Relaxed structures: La3YLu2Se3S3

In La3YLu2Se3S3, every Lu atom was replaced by Sc or In. Each began in the structure of La3YLu2Se3S3, and the atoms and the lattice relaxed within its symmetry.

La3YSc2Se3S3 (Cm), relaxed in PBEsol (our DFT code):
{"group": "Cm", "cell": {"a": 6.824, "b": 11.816, "c": 7.066, "beta": 108.8}, "sites": [["La", "2a", 0.1666, 0.5, 0.9998], ["La", "4b", 0.1667, 0.1635, 0.9997], ["S", "2a", 0.4297, 0, 0.263], ["S", "4b", 0.4156, 0.3291, 0.2597], ["Sc", "4b", 0.1509, 0.3331, 0.4533], ["Se", "2a", 0.3887, 0.5, 0.6991], ["Se", "4b", 0.4063, 0.1722, 0.7027], ["Y", "2a", 0.1547, 0, 0.4635]]}

La3YSc2Se3S3 (Cm), relaxed in BEEF-vdW (VASP):
{"group": "Cm", "cell": {"a": 6.968, "b": 12.065, "c": 7.175, "beta": 108.91}, "sites": [["La", "2a", 0.1677, 0.5, 0.0017], ["La", "4b", 0.1671, 0.1635, 0.0017], ["S", "2a", 0.4294, 0, 0.2633], ["S", "4b", 0.4161, 0.3292, 0.2606], ["Sc", "4b", 0.1495, 0.3334, 0.4493], ["Se", "2a", 0.3902, 0.5, 0.6995], ["Se", "4b", 0.4058, 0.1715, 0.7034], ["Y", "2a", 0.1544, 0, 0.4616]]}

La3YSc2Se3S3 (Cm), relaxed in r2SCAN+SOC (our DFT code):
{"group": "Cm", "cell": {"a": 6.925, "b": 11.989, "c": 7.154, "beta": 108.83}, "sites": [["La", "2a", 0.1652, 0.5, 0.9988], ["La", "4b", 0.1667, 0.1636, 0.9989], ["S", "2a", 0.4035, 0.5, 0.7367], ["S", "4b", 0.4173, 0.1711, 0.7388], ["Sc", "4b", 0.1833, 0.3334, 0.5489], ["Se", "2a", 0.4439, 0, 0.3016], ["Se", "4b", 0.4277, 0.3283, 0.2977], ["Y", "2a", 0.1788, 0, 0.5381]]}

La3YSc2Se3S3 (Cm), relaxed in HSE06 (our DFT code):
{"group": "Cm", "cell": {"a": 6.873, "b": 11.894, "c": 7.159, "beta": 108.66}, "sites": [["La", "2a", 0.1677, 0.5, 0.0018], ["La", "4b", 0.1672, 0.1633, 0.0016], ["S", "2a", 0.4301, 0, 0.2644], ["S", "4b", 0.4164, 0.3288, 0.2622], ["Sc", "4b", 0.1496, 0.3338, 0.4504], ["Se", "2a", 0.3881, 0.5, 0.6974], ["Se", "4b", 0.4058, 0.1724, 0.701], ["Y", "2a", 0.1548, 0, 0.4621]]}

La3YIn2Se3S3 (Cm), relaxed in PBEsol (our DFT code):
{"group": "Cm", "cell": {"a": 7.471, "b": 12.711, "c": 7.064, "beta": 109.98}, "sites": [["In", "4b", 0.1561, 0.3375, 0.4612], ["La", "2a", 0.1535, 0.5, 0.004], ["La", "4b", 0.1708, 0.1774, 0.9982], ["S", "2a", 0.3672, 0, 0.2209], ["S", "4b", 0.4278, 0.3504, 0.2264], ["Se", "2a", 0.4285, 0.5, 0.7419], ["Se", "4b", 0.403, 0.1606, 0.7253], ["Y", "2a", 0.1539, 0, 0.4671]]}

La3YIn2Se3S3 (Cm), relaxed in BEEF-vdW (VASP):
{"group": "Cm", "cell": {"a": 7.61, "b": 12.996, "c": 7.33, "beta": 109.83}, "sites": [["In", "4b", 0.1562, 0.3365, 0.4643], ["La", "2a", 0.1546, 0.5, 0.0008], ["La", "4b", 0.1702, 0.1761, 0.9979], ["S", "2a", 0.365, 0, 0.2187], ["S", "4b", 0.427, 0.3521, 0.2214], ["Se", "2a", 0.4363, 0.5, 0.7437], ["Se", "4b", 0.4017, 0.1578, 0.7319], ["Y", "2a", 0.1525, 0, 0.4619]]}

La3YIn2Se3S3 (Cm), relaxed in r2SCAN+SOC (our DFT code):
{"group": "Cm", "cell": {"a": 7.564, "b": 12.88, "c": 7.222, "beta": 109.87}, "sites": [["In", "4b", 0.1569, 0.3371, 0.4642], ["La", "2a", 0.1539, 0.5, 0.0031], ["La", "4b", 0.1699, 0.1768, 0.9969], ["S", "2a", 0.366, 0, 0.2202], ["S", "4b", 0.4277, 0.3509, 0.2244], ["Se", "2a", 0.4321, 0.5, 0.7414], ["Se", "4b", 0.4022, 0.159, 0.7277], ["Y", "2a", 0.1534, 0, 0.465]]}

La3YIn2Se3S3 (Cm), relaxed in HSE06 (our DFT code):
{"group": "Cm", "cell": {"a": 7.533, "b": 12.826, "c": 7.251, "beta": 109.72}, "sites": [["In", "4b", 0.1571, 0.3374, 0.4647], ["La", "2a", 0.1534, 0.5, 0.0039], ["La", "4b", 0.17, 0.1772, 0.9963], ["S", "2a", 0.3647, 0, 0.2196], ["S", "4b", 0.4281, 0.351, 0.2236], ["Se", "2a", 0.4341, 0.5, 0.7433], ["Se", "4b", 0.4018, 0.1584, 0.7283], ["Y", "2a", 0.1525, 0, 0.4634]]}

La3YSc2Se3S3 (Cm), held on the lattice of La3YLu2Se3S3, relaxed in r2SCAN (our DFT code):
{"group": "Cm", "cell": {"a": 6.965, "b": 12.057, "c": 7.254, "beta": 108.65}, "sites": [["La", "2a", 0.1647, 0.5, 0.9981], ["La", "4b", 0.1666, 0.1639, 0.9983], ["S", "2a", 0.4037, 0.5, 0.7368], ["S", "4b", 0.4171, 0.171, 0.7384], ["Sc", "4b", 0.1836, 0.3335, 0.5498], ["Se", "2a", 0.4435, 0, 0.3016], ["Se", "4b", 0.428, 0.3285, 0.2979], ["Y", "2a", 0.1789, 0, 0.5383]]}

La3YSc2Se3S3 (Cm), held on the lattice of La3YLu2Se3S3, relaxed in PBEsol (our DFT code):
{"group": "Cm", "cell": {"a": 6.874, "b": 11.904, "c": 7.148, "beta": 108.69}, "sites": [["La", "2a", 0.167, 0.5, 0.0005], ["La", "4b", 0.1669, 0.1638, 0.0004], ["S", "2a", 0.4292, 0, 0.2625], ["S", "4b", 0.4158, 0.3292, 0.2598], ["Sc", "4b", 0.1504, 0.3333, 0.4522], ["Se", "2a", 0.3892, 0.5, 0.6995], ["Se", "4b", 0.4061, 0.172, 0.7028], ["Y", "2a", 0.1547, 0, 0.4632]]}

La3YSc2Se3S3 (Cm), held on the lattice of La3YLu2Se3S3, relaxed in BEEF-vdW (VASP):
{"group": "Cm", "cell": {"a": 7.01, "b": 12.136, "c": 7.284, "beta": 108.7}, "sites": [["La", "2a", 0.1652, 0.5, 0.9977], ["La", "4b", 0.1662, 0.1638, 0.9978], ["S", "2a", 0.4043, 0.5, 0.737], ["S", "4b", 0.4169, 0.1707, 0.739], ["Sc", "4b", 0.1842, 0.3336, 0.5519], ["Se", "2a", 0.4425, 0, 0.3002], ["Se", "4b", 0.4278, 0.3288, 0.2966], ["Y", "2a", 0.179, 0, 0.5386]]}

La3YSc2Se3S3 (Cm), held on the lattice of La3YLu2Se3S3, relaxed in r2SCAN+SOC (our DFT code):
{"group": "Cm", "cell": {"a": 6.962, "b": 12.052, "c": 7.252, "beta": 108.65}, "sites": [["La", "2a", 0.1686, 0.5, 0.0019], ["La", "4b", 0.1667, 0.1639, 0.0017], ["S", "2a", 0.4296, 0, 0.2631], ["S", "4b", 0.4163, 0.329, 0.2615], ["Sc", "4b", 0.1497, 0.3336, 0.4501], ["Se", "2a", 0.3898, 0.5, 0.6984], ["Se", "4b", 0.4054, 0.1715, 0.7021], ["Y", "2a", 0.1545, 0, 0.4618]]}

La3YSc2Se3S3 (Cm), held on the lattice of La3YLu2Se3S3, relaxed in HSE06 (our DFT code):
{"group": "Cm", "cell": {"a": 6.94, "b": 12.011, "c": 7.256, "beta": 108.58}, "sites": [["La", "2a", 0.1649, 0.5, 0.9969], ["La", "4b", 0.1659, 0.1637, 0.9972], ["S", "2a", 0.4035, 0.5, 0.7358], ["S", "4b", "5/12", 0.1711, 0.7374], ["Sc", "4b", 0.1843, 0.3339, 0.5514], ["Se", "2a", 0.4448, 0, 0.3025], ["Se", "4b", 0.4278, 0.3279, 0.2991], ["Y", "2a", 0.1786, 0, 0.5384]]}
